Relaxed structures: CrTi2MoN4

Films of CrTi2MoN4 with (11-20) faces were cut to different thicknesses. Each has the bulk's composition, and bare surfaces. The in-plane lattice was held at the bulk's, and all atoms relaxed.

CrTi2MoN4 (P3m1), relaxed in PBEsol:
{"group": "P3m1", "cell": {"a": 2.8, "c": 10.771}, "sites": [["Cr", "1a", 0, 0, 0.2468], ["Mo", "1a", 0, 0, 0.4966], ["N", "1b", "1/3", "2/3", 0.1323], ["N", "1b", "1/3", "2/3", 0.3608], ["N", "1c", "2/3", "1/3", 0.626], ["N", "1c", "2/3", "1/3", 0.8805], ["Ti", "1a", 0, 0, 0.0033], ["Ti", "1a", 0, 0, 0.7536]]}

The (11-20) surface of CrTi2MoN4 (P3m1), 4.2 Å film, relaxed in PBEsol:
24
Lattice="10.7706 0 0 0 4.8499 0 0 0 15.8" pbc="T T F"
Ti 10.672 2.449 6.51
N 1.239 3.935 6.538
N 6.802 0.859 6.588
N 9.449 0.892 6.579
Ti 2.651 2.639 6.552
N 4.068 3.938 6.572
Mo 5.479 2.434 6.668
Cr 8.11 2.173 6.827
Mo 5.411 0.038 7.9
Ti 10.735 0.032 7.9
N 3.974 1.62 7.9
N 1.231 1.658 7.9
N 9.485 3.239 7.9
N 6.832 3.314 7.9
Ti 2.64 4.812 7.9
Cr 8.153 4.848 7.9
Cr 8.11 2.173 8.973
Mo 5.479 2.434 9.132
N 6.802 0.859 9.212
N 9.449 0.892 9.221
Ti 2.651 2.639 9.248
N 4.068 3.938 9.228
Ti 10.672 2.449 9.29
N 1.239 3.935 9.262

The (11-20) surface of CrTi2MoN4 (P3m1), 5.6 Å film, spin-polarized, relaxed in PBEsol:
32
Lattice="10.7706 0 0 0 4.8499 0 0 0 17.2" pbc="T T F"
N 1.224 3.905 6.543
N 6.812 0.865 6.633
N 9.425 0.921 6.612
Ti 10.674 2.457 6.56
Ti 2.675 2.594 6.557
N 4.078 3.924 6.595
Cr 8.105 2.23 6.828
Mo 5.48 2.455 6.766
Ti 10.732 0.025 7.746
Mo 5.409 0.007 7.848
N 1.258 1.626 7.805
N 3.944 1.578 7.813
Ti 2.626 4.817 7.849
Cr 8.137 0.007 7.864
N 9.441 3.249 7.864
N 6.914 3.291 7.918
N 9.441 0.824 9.336
N 6.914 0.866 9.282
Cr 8.137 2.432 9.336
Ti 2.626 2.392 9.351
Mo 5.409 2.432 9.352
N 3.944 4.003 9.387
N 1.258 4.051 9.395
Ti 10.732 2.45 9.454
Mo 5.48 0.03 10.434
Cr 8.105 4.655 10.372
Ti 10.674 0.032 10.64
Ti 2.675 0.169 10.643
N 4.078 1.499 10.605
N 6.812 3.29 10.567
N 9.425 3.346 10.588
N 1.224 1.48 10.657

The (11-20) surface of CrTi2MoN4 (P3m1), 7.0 Å film, relaxed in PBEsol:
40
Lattice="10.7706 0 0 0 4.8499 0 0 0 18.6" pbc="T T F"
Ti 10.651 2.43 6.513
Ti 2.666 2.609 6.539
N 1.205 3.893 6.5
N 9.392 0.905 6.619
N 4.074 3.946 6.559
N 6.813 0.893 6.678
Mo 5.496 2.516 6.7
Cr 8.092 2.224 6.814
Ti 10.728 0.004 7.758
N 1.251 1.606 7.788
N 4.014 1.597 7.824
Ti 2.638 4.806 7.841
Cr 8.14 0.004 7.924
N 9.405 3.234 7.888
Mo 5.417 4.828 7.867
N 6.915 3.264 7.951
N 6.919 0.826 9.3
N 9.433 0.799 9.3
Ti 2.634 2.429 9.3
Ti 10.754 2.428 9.3
Mo 5.405 2.452 9.3
Cr 8.149 2.456 9.3
N 1.29 4.047 9.3
N 3.96 4.046 9.3
N 6.915 3.264 10.649
Cr 8.14 0.004 10.676
N 9.405 3.234 10.712
Mo 5.417 4.828 10.733
Ti 10.728 0.004 10.842
N 1.251 1.606 10.812
N 4.014 1.597 10.776
Ti 2.638 4.806 10.759
Cr 8.092 2.224 11.786
N 6.813 0.893 11.922
Mo 5.496 2.516 11.9
N 9.392 0.905 11.981
N 4.074 3.946 12.041
Ti 10.651 2.43 12.087
Ti 2.666 2.609 12.061
N 1.205 3.893 12.1
